Relaxed structures: GeSc2S4

Films of GeSc2S4 with (100) faces were cut to different thicknesses. Each has the bulk's composition, and bare surfaces. Indices refer to the conventional cell of the ordered crystal (I-4m2). The in-plane lattice was held at the bulk's, and all atoms relaxed.

The (100) surface of GeSc2S4 (I-4m2), 5.2 Å film, relaxed in PBEsol (GPAW):
14
Lattice="10.3374 0 0 0 5.1863 0 0 0 15.5938" pbc="T T F"
S 7.97 2.593 6.097
S 5.32 0 6.314
Ge 4.902 2.593 6.315
S 2.443 2.593 6.528
Sc 7.819 0 6.662
S 10.318 0 6.873
Sc 10.331 2.593 6.863
Sc 5.163 0 8.731
S 5.149 2.593 8.721
Sc 2.65 2.593 8.932
S 7.611 0 9.065
Ge 10.071 0 9.278
S 0.151 2.593 9.28
S 2.801 0 9.496

The (100) surface of GeSc2S4 (I-4m2), 5.2 Å film, relaxed in LDA (CP2K):
14
Lattice="10.2351 0 0 0 5.1353 0 0 0 15.5938" pbc="T T F"
S 7.891 2.568 6.129
S 5.269 0 6.328
Ge 4.829 2.568 6.325
S 2.42 2.568 6.545
Sc 7.748 0 6.661
S 10.225 0 6.894
Sc 0 2.568 6.869
Sc 5.117 0 8.725
S 5.107 2.568 8.7
Sc 2.63 2.568 8.933
S 7.537 0 9.049
Ge 9.946 0 9.269
S 0.152 2.568 9.266
S 2.773 0 9.465

The (100) surface of GeSc2S4 (I-4m2), 7.8 Å film, relaxed in PBEsol (GPAW):
21
Lattice="10.3374 0 0 0 5.1863 0 0 0 18.1876" pbc="T T F"
S 7.904 2.593 6.133
S 10.287 0 6.437
Ge 4.846 2.593 6.532
S 5.322 0 6.565
Sc 0 2.593 6.589
S 2.463 2.593 6.564
Sc 7.79 0 6.659
Ge 0.168 0 9.094
S 2.688 0 9.094
Sc 5.186 0 9.094
S 7.765 0 9.094
S 0.019 2.593 9.094
Sc 2.602 2.593 9.094
S 5.138 2.593 9.094
Sc 7.79 0 11.529
S 5.322 0 11.623
Sc 0 2.593 11.599
S 2.463 2.593 11.624
Ge 4.846 2.593 11.656
S 10.287 0 11.751
S 7.904 2.593 12.055

The (100) surface of GeSc2S4 (I-4m2), 7.8 Å film, relaxed in LDA (CP2K):
21
Lattice="10.2351 0 0 0 5.1353 0 0 0 18.1876" pbc="T T F"
S 7.821 2.568 6.186
S 10.197 0 6.461
Ge 4.771 2.568 6.546
S 5.268 0 6.589
S 2.436 2.568 6.59
Sc 10.229 2.568 6.612
Sc 7.714 0 6.684
Ge 0.189 0 9.094
S 2.67 0 9.094
Sc 5.149 0 9.094
S 7.686 0 9.094
S 0.021 2.568 9.094
Sc 2.584 2.568 9.094
S 5.094 2.568 9.094
Sc 7.714 0 11.504
S 5.268 0 11.598
S 2.436 2.568 11.598
Ge 4.771 2.568 11.641
Sc 10.229 2.568 11.576
S 10.197 0 11.726
S 7.821 2.568 12.001
